Relaxed structures: Ga4PAs2Sb

In Ga4PAs2Sb, a fraction x of the Ga atoms was replaced by In. Every composition used one cell of 8 atoms with 4 of these sites, and the atoms and the lattice relaxed.

Ga4PAs2Sb (Pm), relaxed in LAK (VASP):
{"group": "Pm", "cell": {"a": 7.147, "b": 4.118, "c": 7.149, "beta": 109.62}, "sites": [["As", "1a", 0.6244, 0, 0.8738], ["As", "1b", 0.6266, 0.5, 0.3727], ["Ga", "1a", 0.4942, 0, 0.4941], ["Ga", "1a", 0.9924, 0, 0.0197], ["Ga", "1b", 0.002, 0.5, 0.4844], ["Ga", "1b", 0.5118, 0.5, 0.0029], ["P", "1a", 0.1252, 0, 0.376], ["Sb", "1b", 0.1233, 0.5, 0.8765]]}

Ga4PAs2Sb (Pm), relaxed in PBE (SIESTA):
{"group": "Pm", "cell": {"a": 7.17, "b": 4.136, "c": 7.175, "beta": 109.49}, "sites": [["As", "1a", 0.6253, 0, 0.8748], ["As", "1b", 0.6256, 0.5, 0.3743], ["Ga", "1a", 0.4935, 0, 0.4959], ["Ga", "1a", 0.994, 0, 0.0182], ["Ga", "1b", 0.0002, 0.5, 0.4826], ["Ga", "1b", 0.5123, 0.5, 0.0047], ["P", "1a", 0.1248, 0, 0.375], ["Sb", "1b", 0.1244, 0.5, 0.8744]]}

InGa3PAs2Sb (Pm), relaxed in PBEsol (VASP):
{"group": "Pm", "cell": {"a": 7.152, "b": 4.105, "c": 7.178, "beta": 109.37}, "sites": [["As", "1a", 0.6097, 0, 0.8677], ["As", "1b", 0.6264, 0.5, 0.3729], ["Ga", "1a", 0.494, 0, 0.4955], ["Ga", "1b", 0.0006, 0.5, 0.4833], ["Ga", "1b", 0.513, 0.5, 0.0051], ["In", "1a", 0.9912, 0, 0.0203], ["P", "1a", 0.1315, 0, 0.3909], ["Sb", "1b", 0.1336, 0.5, 0.8642]]}

InGa3PAs2Sb (Pm), relaxed in PBE (SIESTA):
{"group": "Pm", "cell": {"a": 7.317, "b": 4.202, "c": 7.338, "beta": 109.43}, "sites": [["As", "1a", 0.6106, 0, 0.8685], ["As", "1b", 0.6263, 0.5, 0.3731], ["Ga", "1a", 0.4937, 0, 0.4954], ["Ga", "1b", 0.0011, 0.5, 0.4842], ["Ga", "1b", 0.5123, 0.5, 0.0049], ["In", "1a", 0.9918, 0, 0.0193], ["P", "1a", 0.1308, 0, 0.3896], ["Sb", "1b", 0.1334, 0.5, 0.865]]}

In2Ga2PAs2Sb (Pm), relaxed in PBEsol (VASP):
{"group": "Pm", "cell": {"a": 7.294, "b": 4.167, "c": 7.305, "beta": 109.64}, "sites": [["As", "1a", 0.6149, 0, 0.8823], ["As", "1b", 0.636, 0.5, 0.3645], ["Ga", "1b", 0.5128, 0.5, 0.0058], ["Ga", "1b", 0.9991, 0.5, 0.4829], ["In", "1a", 0.4939, 0, 0.4962], ["In", "1a", 0.9925, 0, 0.0183], ["P", "1a", 0.1164, 0, 0.3858], ["Sb", "1b", 0.1344, 0.5, 0.8642]]}

In2Ga2PAs2Sb (Pm), relaxed in LAK (VASP):
{"group": "Pm", "cell": {"a": 7.443, "b": 4.257, "c": 7.453, "beta": 109.79}, "sites": [["As", "1a", 0.6155, 0, 0.883], ["As", "1b", 0.6351, 0.5, 0.3644], ["Ga", "1b", 0.5134, 0.5, 0.005], ["Ga", "1b", 0.9992, 0.5, 0.4835], ["In", "1a", 0.494, 0, 0.4961], ["In", "1a", 0.9928, 0, 0.0177], ["P", "1a", 0.1155, 0, 0.3849], ["Sb", "1b", 0.1345, 0.5, 0.8654]]}

In2Ga2PAs2Sb (Pm), relaxed in PBE (SIESTA):
{"group": "Pm", "cell": {"a": 7.456, "b": 4.265, "c": 7.463, "beta": 109.65}, "sites": [["As", "1a", 0.6156, 0, 0.8822], ["As", "1b", 0.6355, 0.5, 0.3649], ["Ga", "1b", 0.5122, 0.5, 0.0053], ["Ga", "1b", 0.9995, 0.5, 0.4838], ["In", "1a", 0.494, 0, 0.4961], ["In", "1a", 0.9929, 0, 0.0177], ["P", "1a", 0.1166, 0, 0.3849], ["Sb", "1b", 0.1338, 0.5, 0.8651]]}

In3GaPAs2Sb (Pm), relaxed in PBEsol (VASP):
{"group": "Pm", "cell": {"a": 7.395, "b": 4.281, "c": 7.401, "beta": 109.69}, "sites": [["As", "1a", 0.8795, 0, 0.6402], ["As", "1b", 0.3765, 0.5, 0.6245], ["Ga", "1a", 0.0169, 0, 0.9955], ["In", "1a", 0.4964, 0, 0.4928], ["In", "1b", 0.0034, 0.5, 0.5127], ["In", "1b", 0.4827, 0.5, 0.0001], ["P", "1a", 0.3608, 0, 0.1189], ["Sb", "1b", 0.8839, 0.5, 0.1153]]}

In3GaPAs2Sb (Pm), relaxed in PBE (SIESTA):
{"group": "Pm", "cell": {"a": 7.556, "b": 4.373, "c": 7.564, "beta": 109.68}, "sites": [["As", "1a", 0.8796, 0, 0.6395], ["As", "1b", 0.3761, 0.5, 0.6246], ["Ga", "1a", 0.0166, 0, 0.9958], ["In", "1a", 0.4965, 0, 0.4933], ["In", "1b", 0.0034, 0.5, 0.5118], ["In", "1b", 0.4831, 0.5, 0.0002], ["P", "1a", 0.3612, 0, 0.1193], ["Sb", "1b", 0.8835, 0.5, 0.1154]]}

In4PAs2Sb (Pm), relaxed in PBEsol (VASP):
{"group": "Pm", "cell": {"a": 7.529, "b": 4.343, "c": 7.539, "beta": 109.46}, "sites": [["As", "1a", 0.6242, 0, 0.873], ["As", "1b", 0.6257, 0.5, 0.3754], ["In", "1a", 0.4939, 0, 0.4959], ["In", "1a", 0.9934, 0, 0.0173], ["In", "1b", 0.513, 0.5, 0.0052], ["In", "1b", 0.9997, 0.5, 0.483], ["P", "1a", 0.1256, 0, 0.3765], ["Sb", "1b", 0.1246, 0.5, 0.8737]]}

In4PAs2Sb (Pm), relaxed in PBE (SIESTA):
{"group": "Pm", "cell": {"a": 7.691, "b": 4.437, "c": 7.699, "beta": 109.48}, "sites": [["As", "1a", 0.6244, 0, 0.8734], ["As", "1b", 0.6257, 0.5, 0.3753], ["In", "1a", 0.494, 0, 0.4959], ["In", "1a", 0.9939, 0, 0.0167], ["In", "1b", 0.5122, 0.5, 0.0049], ["In", "1b", 0.9999, 0.5, 0.4838], ["P", "1a", 0.1253, 0, 0.3761], ["Sb", "1b", 0.1245, 0.5, 0.874]]}
